Relaxed structures: ZrTiSi2

In ZrTiSi2, every Ti atom was replaced by V, Nb or Hf. Each began in the structure of ZrTiSi2, and the atoms and the lattice relaxed within its symmetry.

ZrNbSi2 (Pmc21), relaxed in PBE (VASP):
{"group": "Pmc2_1", "cell": {"a": 3.768, "b": 5.187, "c": 6.783}, "sites": [["Nb", "2b", 0.5, 0.3714, 0.3239], ["Si", "2a", 0, 0.3909, 0.044], ["Si", "2b", 0.5, 0.1172, 0.9566], ["Zr", "2a", 0, 0.1225, 0.6755]]}
